Relaxed structures: Rh3AsP

Biaxial strain was applied to Rh3AsP in the (100) plane. Positive strain is tensile. Indices refer to the conventional cell of the ordered crystal (I212121). The atoms and the rest of the lattice relaxed, so that the only stress is the imposed one.

Rh3AsP (I212121), relaxed in BEEF-vdW (VASP):
{"group": "I2_12_12_1", "cell": {"a": 4.843, "b": 4.855, "c": 12.811}, "sites": [["As", "4c", 0, 0.25, 0.63], ["P", "4c", 0, 0.25, 0.1156], ["Rh", "4a", 0.2061, 0.5, 0.25], ["Rh", "4c", 0, 0.25, 0.4359], ["Rh", "4c", 0, 0.25, 0.9334]]}

Rh3AsP (I212121), relaxed in r2SCAN+rVV10+SOC (our DFT code):
{"group": "I2_12_12_1", "cell": {"a": 4.797, "b": 4.805, "c": 12.579}, "sites": [["As", "4c", 0, 0.25, 0.3705], ["P", "4c", 0, 0.25, 0.8842], ["Rh", "4a", 0.2088, 0, 0.75], ["Rh", "4c", 0, 0.25, 0.0669], ["Rh", "4c", 0, 0.25, 0.5645]]}

Rh3AsP (I212121), relaxed in HISS (our DFT code):
{"group": "I2_12_12_1", "cell": {"a": 4.737, "b": 4.746, "c": 12.581}, "sites": [["As", "4c", 0, 0.25, 0.628], ["P", "4c", 0, 0.25, 0.1164], ["Rh", "4a", 0.2149, 0.5, 0.25], ["Rh", "4c", 0, 0.25, 0.4352], ["Rh", "4c", 0, 0.25, 0.9337]]}

Rh3AsP (I212121), +0.8% biaxial strain in the (100) plane, relaxed in r2SCAN (our DFT code):
{"group": "I2_12_12_1", "cell": {"a": 4.773, "b": 4.86, "c": 12.701}, "sites": [["As", "4c", 0, 0.25, 0.6288], ["P", "4c", 0, 0.25, 0.1162], ["Rh", "4a", 0.21, 0.5, 0.25], ["Rh", "4c", 0, 0.25, 0.4352], ["Rh", "4c", 0, 0.25, 0.9338]]}

Rh3AsP (I212121), +0.8% biaxial strain in the (100) plane, relaxed in PBEsol (our DFT code):
{"group": "I2_12_12_1", "cell": {"a": 4.733, "b": 4.817, "c": 12.693}, "sites": [["As", "4c", 0, 0.25, 0.3703], ["P", "4c", 0, 0.25, 0.8842], ["Rh", "4a", 0.2065, 0, 0.75], ["Rh", "4c", 0, 0.25, 0.0666], ["Rh", "4c", 0, 0.25, 0.5642]]}

Rh3AsP (I212121), +0.8% biaxial strain in the (100) plane, relaxed in BEEF-vdW (VASP):
{"group": "I2_12_12_1", "cell": {"a": 4.802, "b": 4.894, "c": 12.913}, "sites": [["As", "4c", 0, 0.25, 0.6297], ["P", "4c", 0, 0.25, 0.1157], ["Rh", "4a", 0.2061, 0.5, 0.25], ["Rh", "4c", 0, 0.25, 0.4358], ["Rh", "4c", 0, 0.25, 0.9337]]}

Rh3AsP (I212121), +0.8% biaxial strain in the (100) plane, relaxed in r2SCAN+rVV10+SOC (our DFT code):
{"group": "I2_12_12_1", "cell": {"a": 4.756, "b": 4.843, "c": 12.68}, "sites": [["As", "4c", 0, 0.25, 0.8709], ["P", "4c", 0, 0.25, 0.384], ["Rh", "4a", 0.2089, 0, 0.25], ["Rh", "4c", 0, 0.25, 0.0646], ["Rh", "4c", 0, 0.25, 0.5666]]}

Rh3AsP (I212121), +0.8% biaxial strain in the (100) plane, relaxed in HISS (our DFT code):
{"group": "I2_12_12_1", "cell": {"a": 4.697, "b": 4.785, "c": 12.68}, "sites": [["As", "4c", 0, 0.25, 0.3722], ["P", "4c", 0, 0.25, 0.8834], ["Rh", "4a", 0.2153, 0, 0.75], ["Rh", "4c", 0, 0.25, 0.0662], ["Rh", "4c", 0, 0.25, 0.5649]]}

Rh3AsP (I212121), +1.6% biaxial strain in the (100) plane, relaxed in r2SCAN (our DFT code):
{"group": "I2_12_12_1", "cell": {"a": 4.734, "b": 4.899, "c": 12.802}, "sites": [["As", "4c", 0, 0.25, 0.1287], ["P", "4c", 0, 0.25, 0.6164], ["Rh", "4a", 0.2099, 0.5, 0.75], ["Rh", "4c", 0, 0.25, 0.434], ["Rh", "4c", 0, 0.25, 0.9351]]}

Rh3AsP (I212121), +1.6% biaxial strain in the (100) plane, relaxed in PBEsol (our DFT code):
{"group": "I2_12_12_1", "cell": {"a": 4.695, "b": 4.855, "c": 12.793}, "sites": [["As", "4c", 0, 0.25, 0.6295], ["P", "4c", 0, 0.25, 0.1161], ["Rh", "4a", 0.2066, 0.5, 0.25], ["Rh", "4c", 0, 0.25, 0.4356], ["Rh", "4c", 0, 0.25, 0.9337]]}

Rh3AsP (I212121), +1.6% biaxial strain in the (100) plane, relaxed in BEEF-vdW (VASP):
{"group": "I2_12_12_1", "cell": {"a": 4.764, "b": 4.933, "c": 13.016}, "sites": [["As", "4c", 0, 0.25, 0.6296], ["P", "4c", 0, 0.25, 0.1159], ["Rh", "4a", 0.206, 0.5, 0.25], ["Rh", "4c", 0, 0.25, 0.4356], ["Rh", "4c", 0, 0.25, 0.9339]]}

Rh3AsP (I212121), +1.6% biaxial strain in the (100) plane, relaxed in r2SCAN+rVV10+SOC (our DFT code):
{"group": "I2_12_12_1", "cell": {"a": 4.718, "b": 4.881, "c": 12.78}, "sites": [["As", "4c", 0, 0.25, 0.871], ["P", "4c", 0, 0.25, 0.3838], ["Rh", "4a", 0.209, 0, 0.25], ["Rh", "4c", 0, 0.25, 0.0648], ["Rh", "4c", 0, 0.25, 0.5663]]}

Rh3AsP (I212121), +1.6% biaxial strain in the (100) plane, relaxed in HISS (our DFT code):
{"group": "I2_12_12_1", "cell": {"a": 4.659, "b": 4.823, "c": 12.781}, "sites": [["As", "4c", 0, 0.25, 0.3723], ["P", "4c", 0, 0.25, 0.8833], ["Rh", "4a", 0.2155, 0, 0.75], ["Rh", "4c", 0, 0.25, 0.0661], ["Rh", "4c", 0, 0.25, 0.565]]}

Rh3AsP (I212121), +2.4% biaxial strain in the (100) plane, relaxed in r2SCAN (our DFT code):
{"group": "I2_12_12_1", "cell": {"a": 4.696, "b": 4.937, "c": 12.903}, "sites": [["As", "4c", 0, 0.25, 0.6287], ["P", "4c", 0, 0.25, 0.1166], ["Rh", "4a", 0.2098, 0.5, 0.25], ["Rh", "4c", 0, 0.25, 0.435], ["Rh", "4c", 0, 0.25, 0.9341]]}

Rh3AsP (I212121), +2.4% biaxial strain in the (100) plane, relaxed in PBEsol (our DFT code):
{"group": "I2_12_12_1", "cell": {"a": 4.659, "b": 4.894, "c": 12.894}, "sites": [["As", "4c", 0, 0.25, 0.1295], ["P", "4c", 0, 0.25, 0.6163], ["Rh", "4a", 0.2066, 0.5, 0.75], ["Rh", "4c", 0, 0.25, 0.4339], ["Rh", "4c", 0, 0.25, 0.9355]]}

Rh3AsP (I212121), +2.4% biaxial strain in the (100) plane, relaxed in BEEF-vdW (VASP):
{"group": "I2_12_12_1", "cell": {"a": 4.728, "b": 4.971, "c": 13.118}, "sites": [["As", "4c", 0, 0.25, 0.3703], ["P", "4c", 0, 0.25, 0.884], ["Rh", "4a", 0.2058, 0, 0.75], ["Rh", "4c", 0, 0.25, 0.0659], ["Rh", "4c", 0, 0.25, 0.5645]]}

Rh3AsP (I212121), +2.4% biaxial strain in the (100) plane, relaxed in r2SCAN+rVV10+SOC (our DFT code):
{"group": "I2_12_12_1", "cell": {"a": 4.681, "b": 4.92, "c": 12.881}, "sites": [["As", "4c", 0, 0.25, 0.629], ["P", "4c", 0, 0.25, 0.1164], ["Rh", "4a", 0.209, 0.5, 0.25], ["Rh", "4c", 0, 0.25, 0.4351], ["Rh", "4c", 0, 0.25, 0.9339]]}

Rh3AsP (I212121), +2.4% biaxial strain in the (100) plane, relaxed in HISS (our DFT code):
{"group": "I2_12_12_1", "cell": {"a": 4.621, "b": 4.861, "c": 12.881}, "sites": [["As", "4c", 0, 0.25, 0.3722], ["P", "4c", 0, 0.25, 0.8831], ["Rh", "4a", 0.2155, 0, 0.75], ["Rh", "4c", 0, 0.25, 0.0661], ["Rh", "4c", 0, 0.25, 0.5652]]}

Rh3AsP (I212121), +2.4% biaxial strain in the (100) plane, relaxed in HSE06 (our DFT code):
{"group": "I2_12_12_1", "cell": {"a": 4.645, "b": 4.888, "c": 12.907}, "sites": [["As", "4c", 0, 0.25, 0.6284], ["P", "4c", 0, 0.25, 0.1167], ["Rh", "4a", 0.2126, 0.5, 0.25], ["Rh", "4c", 0, 0.25, 0.4351], ["Rh", "4c", 0, 0.25, 0.934]]}

Rh3AsP (I212121), +2.4% biaxial strain in the (100) plane, other dimensions held, relaxed in r2SCAN (our DFT code):
{"group": "I2_12_12_1", "cell": {"a": 4.815, "b": 4.937, "c": 12.903}, "sites": [["As", "4c", 0, 0.25, 0.3722], ["P", "4c", 0, 0.25, 0.8835], ["Rh", "4a", 0.2115, 0, 0.75], ["Rh", "4c", 0, 0.25, 0.0651], ["Rh", "4c", 0, 0.25, 0.565]]}

Rh3AsP (I212121), +2.4% biaxial strain in the (100) plane, other dimensions held, relaxed in PBEsol (our DFT code):
{"group": "I2_12_12_1", "cell": {"a": 4.773, "b": 4.894, "c": 12.894}, "sites": [["As", "4c", 0, 0.25, 0.1287], ["P", "4c", 0, 0.25, 0.6162], ["Rh", "4a", 0.2081, 0.5, 0.75], ["Rh", "4c", 0, 0.25, 0.4345], ["Rh", "4c", 0, 0.25, 0.9355]]}

Rh3AsP (I212121), +2.4% biaxial strain in the (100) plane, other dimensions held, relaxed in BEEF-vdW (VASP):
{"group": "I2_12_12_1", "cell": {"a": 4.842, "b": 4.971, "c": 13.118}, "sites": [["As", "4c", 0, 0.25, 0.6287], ["P", "4c", 0, 0.25, 0.116], ["Rh", "4a", 0.2076, 0.5, 0.25], ["Rh", "4c", 0, 0.25, 0.4355], ["Rh", "4c", 0, 0.25, 0.9348]]}

Rh3AsP (I212121), +2.4% biaxial strain in the (100) plane, other dimensions held, relaxed in r2SCAN+rVV10+SOC (our DFT code):
{"group": "I2_12_12_1", "cell": {"a": 4.797, "b": 4.92, "c": 12.881}, "sites": [["As", "4c", 0, 0.25, 0.6281], ["P", "4c", 0, 0.25, 0.1163], ["Rh", "4a", 0.2105, 0.5, 0.25], ["Rh", "4c", 0, 0.25, 0.4351], ["Rh", "4c", 0, 0.25, 0.9345]]}

Rh3AsP (I212121), +2.4% biaxial strain in the (100) plane, other dimensions held, relaxed in HISS (our DFT code):
{"group": "I2_12_12_1", "cell": {"a": 4.737, "b": 4.861, "c": 12.881}, "sites": [["As", "4c", 0, 0.25, 0.6268], ["P", "4c", 0, 0.25, 0.1167], ["Rh", "4a", 0.2173, 0.5, 0.25], ["Rh", "4c", 0, 0.25, 0.4348], ["Rh", "4c", 0, 0.25, 0.9347]]}
